Relaxed structures: In2GaAs2Sb

Shear strain was applied to In2GaAs2Sb between [0001] and [1-100]. The strain is the decrease of the right angle between them, in hundredths of a radian. Indices refer to the conventional cell of the ordered crystal (P-3m1). Only the atoms relaxed in the strained cells.

In2GaAs2Sb (P-3m1), relaxed in PBEsol:
{"group": "P-3m1", "cell": {"a": 3.925, "c": 10.249}, "sites": [["As", "2d", "1/3", "2/3", 0.8585], ["Ga", "1a", 0, 0, 0], ["In", "2d", "1/3", "2/3", 0.3001], ["Sb", "1b", 0, 0, 0.5]]}

In2GaAs2Sb (P-3m1), relaxed in r2SCAN+SOC:
{"group": "P-3m1", "cell": {"a": 3.973, "c": 10.226}, "sites": [["As", "2d", "1/3", "2/3", 0.8558], ["Ga", "1a", 0, 0, 0], ["In", "2d", "1/3", "2/3", 0.2997], ["Sb", "1b", 0, 0, 0.5]]}

In2GaAs2Sb (P-3m1), +1.12% shear strain between [0001] and [1-100], relaxed in r2SCAN:
{"group": "C2/m", "cell": {"a": 6.872, "b": 3.967, "c": 10.252, "beta": 90.64}, "sites": [["As", "4i", 0.1667, 0.5, 0.8561], ["Ga", "2a", 0, 0, 0], ["In", "4i", 0.1679, 0.5, 0.2995], ["Sb", "2c", 0, 0, 0.5]]}

In2GaAs2Sb (P-3m1), +1.12% shear strain between [0001] and [1-100], relaxed in PBEsol:
{"group": "C2/m", "cell": {"a": 6.799, "b": 3.925, "c": 10.248, "beta": 90.64}, "sites": [["As", "4i", 0.1664, 0.5, 0.8584], ["Ga", "2a", 0, 0, 0], ["In", "4i", 0.1678, 0.5, 0.3001], ["Sb", "2c", 0, 0, 0.5]]}

In2GaAs2Sb (P-3m1), +1.12% shear strain between [0001] and [1-100], relaxed in r2SCAN+SOC:
{"group": "C2/m", "cell": {"a": 6.881, "b": 3.973, "c": 10.226, "beta": 90.64}, "sites": [["As", "4i", 0.1667, 0.5, 0.8558], ["Ga", "2a", 0, 0, 0], ["In", "4i", 0.1678, 0.5, 0.2997], ["Sb", "2c", 0, 0, 0.5]]}

In2GaAs2Sb (P-3m1), +2.25% shear strain between [0001] and [1-100], relaxed in r2SCAN:
{"group": "C2/m", "cell": {"a": 6.872, "b": 3.967, "c": 10.252, "beta": 91.29}, "sites": [["As", "4i", 0.1668, 0.5, 0.8561], ["Ga", "2a", 0, 0, 0], ["In", "4i", 0.169, 0.5, 0.2995], ["Sb", "2c", 0, 0, 0.5]]}

In2GaAs2Sb (P-3m1), +2.25% shear strain between [0001] and [1-100], relaxed in PBEsol:
{"group": "C2/m", "cell": {"a": 6.799, "b": 3.925, "c": 10.249, "beta": 91.29}, "sites": [["As", "4i", 0.1662, 0.5, 0.8584], ["Ga", "2a", 0, 0, 0], ["In", "4i", 0.1688, 0.5, 0.3], ["Sb", "2c", 0, 0, 0.5]]}

In2GaAs2Sb (P-3m1), +2.25% shear strain between [0001] and [1-100], relaxed in r2SCAN+SOC:
{"group": "C2/m", "cell": {"a": 6.882, "b": 3.973, "c": 10.227, "beta": 91.29}, "sites": [["As", "4i", 0.1668, 0.5, 0.8557], ["Ga", "2a", 0, 0, 0], ["In", "4i", 0.1688, 0.5, 0.2997], ["Sb", "2c", 0, 0, 0.5]]}

In2GaAs2Sb (P-3m1), +3.38% shear strain between [0001] and [1-100], relaxed in r2SCAN:
{"group": "C2/m", "cell": {"a": 6.873, "b": 3.967, "c": 10.253, "beta": 91.94}, "sites": [["As", "4i", 0.1669, 0.5, 0.856], ["Ga", "2a", 0, 0, 0], ["In", "4i", 0.17, 0.5, 0.2994], ["Sb", "2c", 0, 0, 0.5]]}

In2GaAs2Sb (P-3m1), +3.38% shear strain between [0001] and [1-100], relaxed in PBEsol:
{"group": "C2/m", "cell": {"a": 6.799, "b": 3.925, "c": 10.249, "beta": 91.94}, "sites": [["As", "4i", 0.1661, 0.5, 0.8583], ["Ga", "2a", 0, 0, 0], ["In", "4i", 0.1697, 0.5, 0.2998], ["Sb", "2c", 0, 0, 0.5]]}

In2GaAs2Sb (P-3m1), +3.38% shear strain between [0001] and [1-100], relaxed in r2SCAN+SOC:
{"group": "C2/m", "cell": {"a": 6.882, "b": 3.973, "c": 10.228, "beta": 91.94}, "sites": [["As", "4i", 0.1671, 0.5, 0.8557], ["Ga", "2a", 0, 0, 0], ["In", "4i", 0.1697, 0.5, 0.2996], ["Sb", "2c", 0, 0, 0.5]]}
